Pt8SeS7 (P1)

This crystal was built from PtS (P42/m) by replacing 12.5% of the S by Se in an ordered pattern.

How was it computed?
We optimised the atoms and lattice with plane-wave HSE06 in VASP. For comparison we relaxed it with r2SCAN (VASP) and the machine-learned potential PET-OMat-S.

Computing times, on virtual CPUs of a shared Intel Xeon server
Method | k-points | One run
HSE06 (VASP) | 2×2×2 | 4.1 min on 16 CPUs
r2SCAN (VASP) | 4×4×4 | 3.3 min on 4 CPUs
SCAN (VASP) | 4×4×4 | 9.2 min on 2 CPUs
HLE17 (VASP) | 4×4×4 | 14 min on 2 CPUs
B3PW91 (VASP) | 3×3×2 | 7.4 min on 16 CPUs
PET-OMat-S | n/a | under 1 s on 1 CPU
One run is the wall time to compute the 16-atom cell from scratch, at fixed geometry with those k-points, plus any analysis of its bands, orbitals and charges, which differs between methods. Semilocal runs correct the energies, forces and stresses of HSE06 (VASP) for a coarse k-mesh, and a single run's time leaves them out.

Spin-orbit coupling is left out of the properties listed below, though the crystal holds Pt. The formation energy's elemental references include the S8 molecule. The HSE06 k-mesh is coarse, which can put its gap about 0.1 eV off.

Where are the atoms?
The crystal is triclinic (P1). Its primitive cell in POSCAR format:
Pt8SeS7
1.0
6.4462 -0.0102 0.0059
-0.0103 6.4831 0.0032
0.006 0.0033 6.6355
Se S Pt
1 7 8
Direct
0.1947 0.3057 0.2316
0.8033 0.6955 0.769
0.696 0.1935 0.7218
0.3066 0.8053 0.2769
0.8016 0.6874 0.2234
0.1957 0.3106 0.7763
0.3079 0.8129 0.7302
0.6941 0.1893 0.2718
0.9952 0.5028 0.9955
0.5004 0.0009 0.4998
0.9952 0.9895 0.253
0.0009 0.0029 0.7483
0.4774 0.2536 0.9956
0.5279 0.7459 0.0006
0.7446 0.4673 0.4963
0.2582 0.5369 0.5097

What does the calculation predict?
Method | Band gap (eV) | Formation energy (eV/atom) | Volume per atom (Å³) | Bulk modulus (GPa)
HSE06 | 1.22 | −0.570 | 17.33 | n/a
r2SCAN | 0.37 | −0.488 | 17.53 | n/a
PET-OMat-S | n/a | −0.377 | 17.85 | 138

In HSE06 the gap is indirect; the valence edge is mainly Pt d; the conduction edge is mainly Pt d.

What is known of its stability?
At 0 K, PET-OMat-S finds no imaginary vibration at the zone centre. Its HSE06 energy of mixing from PtS and PtSe in the P42/m structure is +7 meV/atom.